Relaxed structures from a DFT study of N on O's site in Ga2O3 (C2/m); threefold (two tetrahedral Ga neighbors) O site

They can include metastable forms, forms that only their symmetry keeps from distorting, and reference structures, such as a clean host or a free molecule. Many lattices were held, and may come from another functional.

A supercell with the defect (36 Ga, 1 N and 53 O atoms, charge -1), relaxed in r2SCAN:
90
Lattice="0 9.1397 0 7.5287 4.5699 -5.651 -10.8849 0 -5.6579" pbc="T T T"
O -3.648 6.091 -9.935
O -3.641 9.14 -9.928
O -3.648 12.188 -9.935
Ga -2.652 4.57 -9.64
Ga -2.65 7.615 -9.642
Ga -2.65 10.664 -9.643
O -5.909 4.571 -9.096
O 0.184 6.115 -9.098
O -5.895 7.624 -9.089
O 0.198 9.14 -9.107
O -5.895 10.658 -9.089
O 0.184 12.165 -9.098
O -2.201 4.57 -7.861
O -2.204 7.62 -7.862
O -2.204 10.658 -7.862
Ga -5.446 4.57 -7.317
Ga 0.748 6.053 -7.307
Ga -5.449 7.618 -7.309
Ga 0.685 9.14 -7.329
Ga -5.449 10.663 -7.31
Ga 0.748 12.228 -7.306
O -4.452 3.048 -7.024
N 1.733 4.571 -6.988
O -4.452 6.093 -7.024
O 1.696 7.637 -7.045
O -4.455 9.141 -7.026
O 1.696 10.645 -7.045
Ga -8.68 1.523 -6.707
Ga -2.533 3.043 -6.699
Ga -8.68 4.57 -6.72
Ga 3.569 4.569 -6.74
Ga -2.534 6.096 -6.698
Ga -8.68 7.617 -6.707
Ga 3.602 7.615 -6.695
Ga -2.548 9.14 -6.693
Ga 3.602 10.663 -6.695
O -6.791 1.523 -6.01
O -0.665 3.024 -6.012
O -6.79 4.57 -6.015
O 5.471 4.57 -6.009
O -0.664 6.115 -6.012
O -6.791 7.617 -6.01
O 5.509 7.63 -5.999
O -0.655 9.14 -6.019
O 5.509 10.65 -5.999
O -8.854 3.048 -5.313
O -2.712 4.57 -5.297
O -8.854 6.092 -5.313
O 3.463 6.147 -5.266
O -2.721 7.623 -5.295
O -8.849 9.14 -5.303
O 3.441 9.14 -5.287
O -2.721 10.657 -5.295
O 3.463 12.132 -5.266
Ga -6.962 3.043 -4.603
Ga -0.8 4.57 -4.634
Ga -6.962 6.098 -4.602
Ga 5.321 6.099 -4.603
Ga -0.819 7.611 -4.619
Ga -6.963 9.14 -4.562
Ga 5.333 9.141 -4.603
Ga -0.82 10.67 -4.619
Ga 5.321 12.182 -4.603
O -5.045 3.047 -4.271
O -5.045 6.09 -4.271
O 1.095 7.617 -4.28
O -5.037 9.139 -4.295
O 1.094 10.662 -4.28
O 1.087 4.569 -4.193
Ga -4.046 1.523 -3.966
Ga 2.099 3.046 -4.003
Ga -4.039 4.569 -3.976
Ga 2.098 6.094 -4.004
Ga -4.046 7.615 -3.966
Ga 2.091 9.14 -3.993
O -1.166 3.053 -3.455
O -1.166 6.088 -3.455
O -1.163 9.141 -3.459
O -3.48 1.559 -2.22
O 2.565 3.04 -2.214
O -3.552 4.569 -2.204
O 2.565 6.1 -2.214
O -3.481 7.58 -2.22
O 2.561 9.14 -2.212
Ga -0.706 3.049 -1.678
Ga -0.706 6.092 -1.678
Ga -0.726 9.141 -1.674
O 0.287 1.52 -1.384
O 0.293 4.571 -1.371
O 0.287 7.622 -1.384

A supercell with the defect (64 Ga, 1 N and 95 O atoms, charge -1), relaxed in r2SCAN:
160
Lattice="0 -12.1863 0 10.8849 0 5.6579 -2.7817 -6.0931 11.3065" pbc="T T T"
O -0.296 -10.664 1.374
O -0.286 -7.611 1.378
O -0.286 -4.575 1.378
O -0.296 -1.523 1.374
Ga 0.7 -12.187 1.668
Ga 0.701 -9.14 1.667
Ga 0.714 -6.093 1.672
Ga 0.701 -3.046 1.667
O 3.548 -10.641 2.211
O 3.566 -7.611 2.203
O 3.566 -4.576 2.203
O 3.548 -1.545 2.211
O 1.161 -12.186 3.444
O 1.155 -9.131 3.445
O 1.155 -3.055 3.445
O 1.171 -6.093 3.451
Ga 4.107 -10.704 4.004
Ga 4.041 -7.619 3.982
Ga 4.041 -4.568 3.982
Ga 4.107 -1.482 4.003
N 5.09 -12.186 4.326
O 5.053 -9.117 4.266
O 5.038 -6.093 4.272
O 5.053 -3.069 4.266
Ga 0.83 -13.713 4.604
Ga 6.927 -12.185 4.568
Ga 0.83 -10.66 4.604
Ga 6.957 -9.138 4.612
Ga 0.814 -7.615 4.613
Ga 6.95 -6.092 4.612
Ga 0.814 -4.572 4.613
Ga 6.957 -3.046 4.611
O 2.694 -13.735 5.301
O 8.822 -12.186 5.302
O 2.693 -10.638 5.301
O 8.861 -9.119 5.309
O 2.704 -7.611 5.296
O 8.853 -6.093 5.302
O 2.704 -4.576 5.296
O 8.861 -3.068 5.309
O 0.65 -12.186 6.007
O 6.817 -10.604 6.044
O 0.638 -9.127 6.012
O 6.791 -7.604 6.017
O 0.645 -6.093 6.017
O 6.791 -4.582 6.017
O 0.638 -3.06 6.012
O 6.817 -1.582 6.044
Ga 2.553 -12.187 6.679
Ga 8.672 -10.658 6.708
Ga 2.538 -9.147 6.693
Ga 8.686 -7.615 6.701
Ga 2.541 -6.094 6.702
Ga 8.686 -4.572 6.701
Ga 2.538 -3.04 6.693
Ga 8.672 -1.529 6.708
O -1.681 -13.706 7.03
O -1.681 -10.667 7.03
O 4.449 -9.139 7.036
O -1.691 -7.615 7.032
O 4.453 -6.094 7.032
O -1.691 -4.571 7.032
O 4.449 -3.048 7.036
O 4.435 -12.187 7.127
Ga -0.693 -15.235 7.322
Ga 5.452 -13.709 7.307
Ga -0.677 -12.186 7.32
Ga 5.453 -10.664 7.307
Ga -0.693 -9.138 7.322
Ga 5.449 -7.619 7.32
Ga -0.694 -6.093 7.324
Ga 5.449 -4.569 7.32
O 2.17 -13.708 7.862
O 8.328 -12.187 7.872
O 2.17 -10.666 7.862
O 8.344 -9.128 7.875
O 2.184 -7.619 7.861
O 8.329 -6.094 7.865
O 2.184 -4.568 7.861
O 8.344 -3.059 7.875
O -0.225 -15.237 9.1
O 5.918 -13.714 9.099
O -0.219 -12.186 9.1
O 5.919 -10.658 9.099
O -0.225 -9.136 9.1
O 5.918 -7.615 9.1
O -0.221 -6.093 9.1
O 5.918 -4.571 9.1
Ga 2.652 -13.708 9.634
Ga 8.802 -12.187 9.645
Ga 2.652 -10.665 9.634
Ga 8.801 -9.138 9.649
Ga 2.646 -7.617 9.642
Ga 8.786 -6.093 9.642
Ga 2.646 -4.569 9.642
Ga 8.802 -3.049 9.649
O 3.648 -15.233 9.929
O 9.795 -13.711 9.941
O 9.795 -10.662 9.941
O 3.648 -9.14 9.929
O 9.787 -7.61 9.944
O 3.648 -6.093 9.915
O 9.787 -4.577 9.944
O 3.644 -12.187 9.953
Ga 5.561 -12.186 10.249
Ga -0.578 -16.759 10.266
Ga 5.561 -15.232 10.259
Ga -0.576 -13.711 10.26
Ga -0.576 -10.661 10.26
Ga 5.561 -9.14 10.259
Ga -0.578 -7.613 10.267
Ga 5.555 -6.093 10.265
O 1.316 -13.711 10.949
O 7.457 -12.186 10.95
O 1.316 -10.662 10.949
O 1.312 -16.755 10.952
O 7.457 -15.232 10.952
O 7.456 -9.14 10.952
O 1.312 -7.617 10.952
O 7.449 -6.093 10.951
O -0.751 -15.229 11.656
O 5.397 -13.709 11.666
O -0.742 -12.186 11.659
O 5.397 -10.663 11.666
O -0.751 -9.144 11.656
O 5.393 -7.619 11.664
O -0.745 -6.093 11.664
O 5.393 -4.567 11.664
Ga 1.154 -12.186 12.349
Ga 1.145 -15.238 12.363
Ga 7.291 -13.707 12.352
Ga 7.29 -10.666 12.352
Ga 1.146 -9.135 12.363
Ga 7.281 -7.618 12.356
Ga 1.146 -6.093 12.403
Ga 7.281 -4.569 12.356
O 3.063 -15.232 12.687
O 3.063 -12.186 12.694
O 3.063 -9.139 12.687
O 3.077 -6.092 12.658
Ga 4.062 -16.754 12.996
Ga 4.062 -13.71 12.982
Ga 4.062 -10.661 12.982
Ga 4.062 -7.617 12.996
O 6.946 -15.226 13.511
O 6.935 -12.187 13.514
O 6.946 -9.147 13.511
O 6.933 -6.094 13.512
O 4.625 -16.716 14.743
O 4.625 -7.654 14.743
O 4.543 -13.701 14.756
O 4.543 -10.67 14.756
Ga 7.397 -15.234 15.294
Ga 7.4 -12.186 15.293
Ga 7.397 -9.139 15.294
Ga 7.374 -6.093 15.298
O 8.389 -16.762 15.583
O 8.399 -13.709 15.578
O 8.399 -10.664 15.578
O 8.389 -7.611 15.583

A supercell with the defect (36 Ga, 1 N and 53 O atoms, charge -1), relaxed in HSE06:
90
Lattice="0 9.1259 0 7.529 4.563 -5.6313 -10.8985 0 -5.6559" pbc="T T T"
O -3.66 6.081 -9.921
O -3.651 9.125 -9.915
O -3.66 12.169 -9.921
Ga -2.673 4.562 -9.626
Ga -2.671 7.603 -9.629
Ga -2.671 10.648 -9.629
O -5.903 4.563 -9.078
O 0.199 6.105 -9.075
O -5.888 7.612 -9.07
O 0.211 9.126 -9.083
O -5.888 10.64 -9.07
O 0.199 12.147 -9.074
O -2.227 4.563 -7.851
O -2.231 7.608 -7.853
O -2.231 10.643 -7.853
Ga -5.449 4.563 -7.303
Ga 0.75 6.044 -7.285
Ga -5.451 7.606 -7.295
Ga 0.687 9.126 -7.309
Ga -5.451 10.647 -7.295
Ga 0.75 12.209 -7.284
O -4.463 3.043 -7.009
N 1.727 4.564 -6.963
O -4.463 6.084 -7.009
O 1.688 7.625 -7.023
O -4.466 9.126 -7.01
O 1.688 10.628 -7.023
Ga -8.694 1.52 -6.703
Ga -2.54 3.038 -6.689
Ga -8.694 4.563 -6.717
Ga 3.56 4.563 -6.729
Ga -2.54 6.087 -6.689
Ga -8.694 7.606 -6.704
Ga 3.597 7.604 -6.68
Ga -2.556 9.126 -6.685
Ga 3.597 10.647 -6.68
O -6.803 1.522 -6.013
O -0.673 3.02 -6.006
O -6.803 4.563 -6.019
O 5.464 4.563 -6.002
O -0.673 6.106 -6.006
O -6.803 7.604 -6.013
O 5.506 7.619 -5.99
O -0.663 9.126 -6.016
O 5.506 10.633 -5.99
O -8.864 3.042 -5.3
O -2.717 4.563 -5.279
O -8.864 6.083 -5.3
O -2.725 7.611 -5.279
O -8.858 9.125 -5.29
O 3.44 9.126 -5.263
O -2.726 10.64 -5.279
O 3.463 6.142 -5.241
O 3.463 12.109 -5.24
Ga -6.97 3.038 -4.597
Ga -0.803 4.563 -4.619
Ga -6.97 6.088 -4.596
Ga 5.319 6.089 -4.585
Ga -0.823 7.598 -4.607
Ga -6.971 9.126 -4.555
Ga 5.333 9.126 -4.586
Ga -0.824 10.654 -4.607
Ga 5.319 12.163 -4.585
O -5.05 3.043 -4.272
O -5.05 6.081 -4.272
O 1.094 7.606 -4.273
O -5.042 9.125 -4.291
O 1.093 10.645 -4.273
O 1.087 4.562 -4.189
Ga -4.06 1.522 -3.968
Ga 2.088 3.04 -3.997
Ga -4.053 4.562 -3.976
Ga 2.088 6.084 -3.997
Ga -4.06 7.603 -3.968
Ga 2.082 9.125 -3.986
O -1.151 3.047 -3.443
O -1.151 6.079 -3.443
O -1.149 9.126 -3.449
O -3.506 1.559 -2.225
O 2.544 3.035 -2.21
O -3.577 4.563 -2.208
O 2.544 6.091 -2.21
O -3.507 7.567 -2.225
O 2.541 9.126 -2.208
Ga -0.699 3.044 -1.67
Ga -0.699 6.083 -1.67
Ga -0.722 9.126 -1.667
O 0.284 1.516 -1.376
O 0.291 4.563 -1.364
O 0.284 7.611 -1.376

A supercell with the defect (36 Ga, 1 N and 53 O atoms, charge -1), relaxed in PBEsol:
90
Lattice="0 9.148 0 7.5225 4.574 -5.6366 -10.8866 0 -5.6577" pbc="T T T"
O -3.655 6.096 -9.922
O -3.647 9.147 -9.914
O -3.655 12.198 -9.922
Ga -2.663 4.573 -9.627
Ga -2.661 7.621 -9.63
Ga -2.661 10.673 -9.63
O -5.922 4.575 -9.086
O 0.17 6.121 -9.082
O -5.909 7.63 -9.079
O 0.184 9.149 -9.092
O -5.909 10.667 -9.079
O 0.171 12.177 -9.081
O -2.199 4.573 -7.852
O -2.201 7.626 -7.854
O -2.202 10.667 -7.854
Ga -5.447 4.575 -7.311
Ga 0.749 6.059 -7.296
Ga -5.45 7.625 -7.303
Ga 0.684 9.148 -7.318
Ga -5.45 10.672 -7.303
Ga 0.748 12.238 -7.294
O -4.457 3.051 -7.018
N 1.728 4.575 -6.975
O -4.457 6.099 -7.018
O 1.69 7.643 -7.035
O -4.46 9.149 -7.02
O 1.69 10.654 -7.035
Ga -8.683 1.523 -6.707
Ga -2.537 3.045 -6.694
Ga -8.683 4.573 -6.721
Ga 3.562 4.573 -6.729
Ga -2.537 6.101 -6.694
Ga -8.683 7.624 -6.707
Ga 3.598 7.622 -6.687
Ga -2.552 9.147 -6.689
Ga 3.598 10.672 -6.687
O -6.793 1.524 -6.004
O -0.668 3.027 -6.004
O -6.792 4.574 -6.01
O 5.464 4.574 -5.996
O -0.667 6.119 -6.004
O -6.793 7.624 -6.004
O 5.504 7.636 -5.985
O -0.658 9.147 -6.011
O 5.504 10.659 -5.985
O -8.857 3.051 -5.313
O -2.716 4.574 -5.292
O -8.857 6.098 -5.313
O 3.457 6.152 -5.258
O -2.725 7.63 -5.291
O -8.852 9.148 -5.303
O 3.435 9.148 -5.278
O -2.725 10.666 -5.29
O 3.457 12.144 -5.258
Ga -6.964 3.045 -4.598
Ga -0.803 4.575 -4.625
Ga -6.964 6.104 -4.597
Ga 5.315 6.104 -4.588
Ga -0.824 7.617 -4.61
Ga -6.966 9.148 -4.556
Ga 5.327 9.148 -4.588
Ga -0.824 10.68 -4.609
Ga 5.315 12.193 -4.588
O -5.046 3.05 -4.267
O -5.046 6.096 -4.268
O 1.092 7.624 -4.272
O -5.038 9.147 -4.292
O 1.092 10.671 -4.272
O 1.085 4.573 -4.183
Ga -4.05 1.524 -3.961
Ga 2.092 3.047 -3.996
Ga -4.044 4.573 -3.974
Ga 2.091 6.099 -3.996
Ga -4.05 7.622 -3.962
Ga 2.085 9.147 -3.985
O -1.174 3.057 -3.45
O -1.175 6.094 -3.45
O -1.173 9.149 -3.455
O -3.471 1.56 -2.221
O 2.569 3.041 -2.21
O -3.544 4.573 -2.206
O 2.569 6.105 -2.21
O -3.472 7.586 -2.221
O 2.566 9.147 -2.207
Ga -0.703 3.052 -1.677
Ga -0.704 6.098 -1.677
Ga -0.725 9.149 -1.673
O 0.285 1.52 -1.383
O 0.291 4.575 -1.368
O 0.285 7.629 -1.383
